Relaxed structures: HfZr3Pd2

In HfZr3Pd2, one Pd atom in 8 (next to 8 Zr) was replaced by Zn, In or Pt. All runs used one cell of 24 atoms, in which the atoms and the lattice relaxed.

Zn substituting for Pd (next to 8 Zr) in HfZr3Pd2 (P4mm), 1 in 8, relaxed in r2SCAN (VASP):
{"group": "I4mm", "cell": {"a": 6.581, "c": 22.051}, "sites": [["Hf", "2a", 0, 0, 0.0012], ["Hf", "2a", 0, 0, 0.5001], ["Hf", "4b", 0, 0.5, 0.0013], ["Pd", "2a", 0, 0, 0.8278], ["Pd", "4b", 0, 0.5, 0.3271], ["Pd", "8c", 0.2498, 0.2498, 0.5748], ["Zn", "2a", 0, 0, 0.329], ["Zr", "2a", 0, 0, 0.156], ["Zr", "2a", 0, 0, 0.6551], ["Zr", "4b", 0, 0.5, 0.1549], ["Zr", "8c", 0.2493, 0.2493, 0.909], ["Zr", "8c", 0.2497, 0.2497, 0.7492]]}

Zn substituting for Pd (next to 8 Zr) in HfZr3Pd2 (P4mm), 1 in 8, relaxed in PBEsol (VASP):
{"group": "I4mm", "cell": {"a": 6.547, "c": 21.635}, "sites": [["Hf", "2a", 0, 0, 0.0012], ["Hf", "2a", 0, 0, 0.5], ["Hf", "4b", 0, 0.5, 0.0011], ["Pd", "2a", 0, 0, 0.8277], ["Pd", "4b", 0, 0.5, 0.3275], ["Pd", "8c", 0.2498, 0.2498, 0.5752], ["Zn", "2a", 0, 0, 0.3288], ["Zr", "2a", 0, 0, 0.1559], ["Zr", "2a", 0, 0, 0.6552], ["Zr", "4b", 0, 0.5, 0.155], ["Zr", "8c", 0.2493, 0.2493, 0.9084], ["Zr", "8c", 0.2497, 0.2497, 0.7494]]}

In substituting for Pd (next to 8 Zr) in HfZr3Pd2 (P4mm), 1 in 8, relaxed in r2SCAN (VASP):
{"group": "I4mm", "cell": {"a": 6.593, "c": 22.326}, "sites": [["Hf", "2a", 0, 0, 0.0057], ["Hf", "2a", 0, 0, 0.4985], ["Hf", "4b", 0, 0.5, 0.0025], ["In", "2a", 0, 0, 0.3304], ["Pd", "2a", 0, 0, 0.8251], ["Pd", "4b", 0, 0.5, 0.3265], ["Pd", "8c", 0.2462, 0.2462, 0.5747], ["Zr", "2a", 0, 0, 0.1561], ["Zr", "2a", 0, 0, 0.6532], ["Zr", "4b", 0, 0.5, 0.154], ["Zr", "8c", 0.2424, 0.2424, 0.9115], ["Zr", "8c", 0.2456, 0.2456, 0.747]]}

In substituting for Pd (next to 8 Zr) in HfZr3Pd2 (P4mm), 1 in 8, relaxed in PBEsol (VASP):
{"group": "I4mm", "cell": {"a": 6.556, "c": 21.913}, "sites": [["Hf", "2a", 0, 0, 0.008], ["Hf", "2a", 0, 0, 0.4959], ["Hf", "4b", 0, 0.5, 0.0023], ["In", "2a", 0, 0, 0.3332], ["Pd", "2a", 0, 0, 0.8201], ["Pd", "4b", 0, 0.5, 0.3285], ["Pd", "8c", 0.239, 0.239, 0.5747], ["Zr", "2a", 0, 0, 0.1543], ["Zr", "2a", 0, 0, 0.6554], ["Zr", "4b", 0, 0.5, 0.1536], ["Zr", "8c", 0.2387, 0.2387, 0.9111], ["Zr", "8c", 0.2484, 0.2484, 0.7472]]}

Pt substituting for Pd (next to 8 Zr) in HfZr3Pd2 (P4mm), 1 in 8, relaxed in r2SCAN (VASP):
{"group": "I4mm", "cell": {"a": 6.628, "c": 21.644}, "sites": [["Hf", "2a", 0, 0, 0.0002], ["Hf", "2a", 0, 0, 0.5], ["Hf", "4b", 0, 0.5, 0.4999], ["Pd", "2a", 0, 0, 0.828], ["Pd", "4b", 0, 0.5, 0.3281], ["Pd", "8c", 0.2498, 0.2498, 0.075], ["Pt", "2a", 0, 0, 0.3279], ["Zr", "2a", 0, 0, 0.156], ["Zr", "2a", 0, 0, 0.6558], ["Zr", "4b", 0, 0.5, 0.156], ["Zr", "8c", 0.2496, 0.2496, 0.4077], ["Zr", "8c", 0.2497, 0.2497, 0.2503]]}

Pt substituting for Pd (next to 8 Zr) in HfZr3Pd2 (P4mm), 1 in 8, relaxed in PBEsol (VASP):
{"group": "I4mm", "cell": {"a": 6.588, "c": 21.303}, "sites": [["Hf", "2a", 0, 0, 0.0002], ["Hf", "2a", 0, 0, 0.5], ["Hf", "4b", 0, 0.5, 0.5], ["Pd", "2a", 0, 0, 0.8279], ["Pd", "4b", 0, 0.5, 0.328], ["Pd", "8c", 0.2498, 0.2498, 0.0754], ["Pt", "2a", 0, 0, 0.3279], ["Zr", "2a", 0, 0, 0.1561], ["Zr", "2a", 0, 0, 0.6557], ["Zr", "4b", 0, 0.5, 0.1559], ["Zr", "8c", 0.2497, 0.2497, 0.4074], ["Zr", "8c", 0.2498, 0.2498, 0.2503]]}
